Relaxed structures: Mo3WSSe7

In Mo3WSSe7, every Mo atom was replaced by Ti, Zr or Sn. Each began in the structure of Mo3WSSe7, and the atoms and the lattice relaxed within its symmetry.

Mo3WSSe7 (Pm), relaxed in r2SCAN+rVV10:
{"group": "Pm", "cell": {"a": 5.693, "b": 3.288, "c": 13.044, "beta": 90.03}, "sites": [["Mo", "1a", 0.1674, 0, 0.2489], ["Mo", "1a", 0.8301, 0, 0.7531], ["Mo", "1b", 0.337, 0.5, 0.7532], ["S", "1b", 0.6671, 0.5, 0.8686], ["Se", "1a", 0.1663, 0, 0.6265], ["Se", "1a", 0.1668, 0, 0.8806], ["Se", "1a", 0.8324, 0, 0.1213], ["Se", "1a", 0.8334, 0, 0.3766], ["Se", "1b", 0.3332, 0.5, 0.3769], ["Se", "1b", 0.3336, 0.5, 0.1212], ["Se", "1b", 0.6672, 0.5, 0.6238], ["W", "1b", 0.6655, 0.5, 0.2491]]}

Mo3WSSe7 (Pm), relaxed in rVV10:
{"group": "Pm", "cell": {"a": 5.779, "b": 3.338, "c": 13.069, "beta": 90.03}, "sites": [["Mo", "1a", 0.1674, 0, 0.2488], ["Mo", "1a", 0.8299, 0, 0.7535], ["Mo", "1b", 0.3372, 0.5, 0.7535], ["S", "1b", 0.667, 0.5, 0.87], ["Se", "1a", 0.1662, 0, 0.6248], ["Se", "1a", 0.1668, 0, 0.8829], ["Se", "1a", 0.8324, 0, 0.119], ["Se", "1a", 0.8336, 0, 0.3787], ["Se", "1b", 0.3331, 0.5, 0.3788], ["Se", "1b", 0.3336, 0.5, 0.119], ["Se", "1b", 0.6672, 0.5, 0.6219], ["W", "1b", 0.6655, 0.5, 0.249]]}

Ti3WSSe7 (Pm), relaxed in rVV10:
{"group": "Pm", "cell": {"a": 6.023, "b": 3.448, "c": 12.747, "beta": 90.03}, "sites": [["S", "1b", 0.6648, 0.5, 0.1313], ["Se", "1a", 0.1634, 0, 0.3746], ["Se", "1a", 0.1674, 0, 0.1191], ["Se", "1a", 0.8312, 0, 0.8787], ["Se", "1a", 0.8313, 0, 0.624], ["Se", "1b", 0.333, 0.5, 0.6191], ["Se", "1b", 0.3341, 0.5, 0.8834], ["Se", "1b", 0.668, 0.5, 0.3776], ["Ti", "1a", 0.1833, 0, 0.7514], ["Ti", "1a", 0.829, 0, 0.2413], ["Ti", "1b", 0.3373, 0.5, 0.2484], ["W", "1b", 0.6572, 0.5, 0.7511]]}

Zr3WSSe7 (Pm), relaxed in rVV10:
{"group": "Pm", "cell": {"a": 6.298, "b": 3.607, "c": 12.86, "beta": 90.24}, "sites": [["S", "1b", 0.6574, 0.5, 0.1236], ["Se", "1a", 0.1566, 0, 0.3823], ["Se", "1a", 0.1693, 0, 0.1144], ["Se", "1a", 0.8194, 0, 0.6256], ["Se", "1a", 0.8216, 0, 0.8771], ["Se", "1b", 0.3471, 0.5, 0.6168], ["Se", "1b", 0.3506, 0.5, 0.8859], ["Se", "1b", 0.6715, 0.5, 0.3809], ["W", "1b", 0.6588, 0.5, 0.7511], ["Zr", "1a", 0.1862, 0, 0.7514], ["Zr", "1a", 0.8277, 0, 0.2364], ["Zr", "1b", 0.3339, 0.5, 0.2544]]}

Sn3WSSe7 (Pm), relaxed in rVV10:
{"group": "Pm", "cell": {"a": 6.763, "b": 3.75, "c": 12.508, "beta": 101.08}, "sites": [["S", "1b", 0.5711, 0.5, 0.8707], ["Se", "1a", 0.0735, 0, 0.8877], ["Se", "1a", 0.3145, 0, 0.617], ["Se", "1a", 0.7687, 0, 0.1248], ["Se", "1a", 0.8765, 0, 0.3868], ["Se", "1b", 0.3686, 0.5, 0.1108], ["Se", "1b", 0.4439, 0.5, 0.3849], ["Se", "1b", 0.818, 0.5, 0.6191], ["Sn", "1a", 0.1861, 0, 0.2311], ["Sn", "1a", 0.6927, 0, 0.7512], ["Sn", "1b", 0.1972, 0.5, 0.7523], ["W", "1b", 0.6893, 0.5, 0.2636]]}

Zr3WSSe7 (Pm), held on the lattice of Mo3WSSe7, relaxed in r2SCAN+rVV10:
{"group": "Pm", "cell": {"a": 5.693, "b": 3.287, "c": 13.045, "beta": 90.03}, "sites": [["S", "1b", 0.658, 0.5, 0.8802], ["Se", "1a", 0.1561, 0, 0.6138], ["Se", "1a", 0.1701, 0, 0.8895], ["Se", "1a", 0.8244, 0, 0.1212], ["Se", "1a", 0.8249, 0, 0.3763], ["Se", "1b", 0.3434, 0.5, 0.3878], ["Se", "1b", 0.3442, 0.5, 0.1101], ["Se", "1b", 0.6694, 0.5, 0.6154], ["W", "1b", 0.6591, 0.5, 0.249], ["Zr", "1a", 0.1876, 0, 0.2489], ["Zr", "1a", 0.8298, 0, 0.7626], ["Zr", "1b", 0.333, 0.5, 0.7453]]}

Zr3WSSe7 (Pm), held on the lattice of Mo3WSSe7, relaxed in rVV10:
{"group": "Pm", "cell": {"a": 5.779, "b": 3.338, "c": 13.072, "beta": 90.03}, "sites": [["S", "1b", 0.6568, 0.5, 0.8816], ["Se", "1a", 0.1544, 0, 0.6122], ["Se", "1a", 0.1696, 0, 0.8917], ["Se", "1a", 0.8255, 0, 0.1189], ["Se", "1a", 0.8259, 0, 0.3781], ["Se", "1b", 0.3434, 0.5, 0.3894], ["Se", "1b", 0.3445, 0.5, 0.1081], ["Se", "1b", 0.6688, 0.5, 0.6135], ["W", "1b", 0.6613, 0.5, 0.2487], ["Zr", "1a", 0.1879, 0, 0.2487], ["Zr", "1a", 0.8291, 0, 0.7641], ["Zr", "1b", 0.3327, 0.5, 0.745]]}
